Relaxed structures: LaNiGa2

Hydrostatic pressure was applied to LaNiGa2. The atoms and the lattice relaxed at each pressure.

LaNiGa2 (Cmmm), relaxed in r2SCAN (VASP):
{"group": "Cmmm", "cell": {"a": 4.23, "b": 17.58, "c": 4.24}, "sites": [["Ga", "2b", 0, 0.5, 0], ["Ga", "2d", 0, 0, 0.5], ["Ga", "4j", 0, 0.2908, 0.5], ["La", "4i", 0, 0.1411, 0], ["Ni", "4j", 0, 0.4285, 0.5]]}

LaNiGa2 (Cmmm), relaxed in LAK (VASP):
{"group": "Cmmm", "cell": {"a": 4.303, "b": 17.963, "c": 4.29}, "sites": [["Ga", "2b", 0, 0.5, 0], ["Ga", "2d", 0, 0, 0.5], ["Ga", "4j", 0, 0.2903, 0.5], ["La", "4i", 0, 0.141, 0], ["Ni", "4j", 0, 0.4282, 0.5]]}

LaNiGa2 (Cmmm), at 3 GPa, relaxed in r2SCAN (VASP):
{"group": "Cmmm", "cell": {"a": 4.186, "b": 17.43, "c": 4.188}, "sites": [["Ga", "2b", 0, 0.5, 0], ["Ga", "2d", 0, 0, 0.5], ["Ga", "4j", 0, 0.2904, 0.5], ["La", "4i", 0, 0.1413, 0], ["Ni", "4j", 0, 0.428, 0.5]]}

LaNiGa2 (Cmmm), at 6 GPa, relaxed in r2SCAN (VASP):
{"group": "Cmmm", "cell": {"a": 4.148, "b": 17.302, "c": 4.143}, "sites": [["Ga", "2b", 0, 0.5, 0], ["Ga", "2d", 0, 0, 0.5], ["Ga", "4j", 0, 0.2901, 0.5], ["La", "4i", 0, 0.1414, 0], ["Ni", "4j", 0, 0.4276, 0.5]]}

LaNiGa2 (Cmmm), at 9 GPa, relaxed in r2SCAN (VASP):
{"group": "Cmmm", "cell": {"a": 4.114, "b": 17.187, "c": 4.102}, "sites": [["Ga", "2b", 0, 0.5, 0], ["Ga", "2d", 0, 0, 0.5], ["Ga", "4j", 0, 0.2899, 0.5], ["La", "4i", 0, 0.1415, 0], ["Ni", "4j", 0, 0.4272, 0.5]]}

LaNiGa2 (Cmmm), at 9 GPa, relaxed in PBEsol (VASP):
{"group": "Cmmm", "cell": {"a": 4.088, "b": 17.076, "c": 4.048}, "sites": [["Ga", "2b", 0, 0.5, 0], ["Ga", "2d", 0, 0, 0.5], ["Ga", "4j", 0, 0.29, 0.5], ["La", "4i", 0, 0.1412, 0], ["Ni", "4j", 0, 0.4268, 0.5]]}

LaNiGa2 (Cmmm), at 12 GPa, relaxed in r2SCAN (VASP):
{"group": "Cmmm", "cell": {"a": 4.083, "b": 17.087, "c": 4.064}, "sites": [["Ga", "2b", 0, 0.5, 0], ["Ga", "2d", 0, 0, 0.5], ["Ga", "4j", 0, 0.2897, 0.5], ["La", "4i", 0, 0.1416, 0], ["Ni", "4j", 0, 0.4269, 0.5]]}

LaNiGa2 (Cmmm), at 12 GPa, relaxed in LAK (VASP):
{"group": "Cmmm", "cell": {"a": 4.143, "b": 17.399, "c": 4.109}, "sites": [["Ga", "2b", 0, 0.5, 0], ["Ga", "2d", 0, 0, 0.5], ["Ga", "4j", 0, 0.2895, 0.5], ["La", "4i", 0, 0.1416, 0], ["Ni", "4j", 0, 0.4268, 0.5]]}
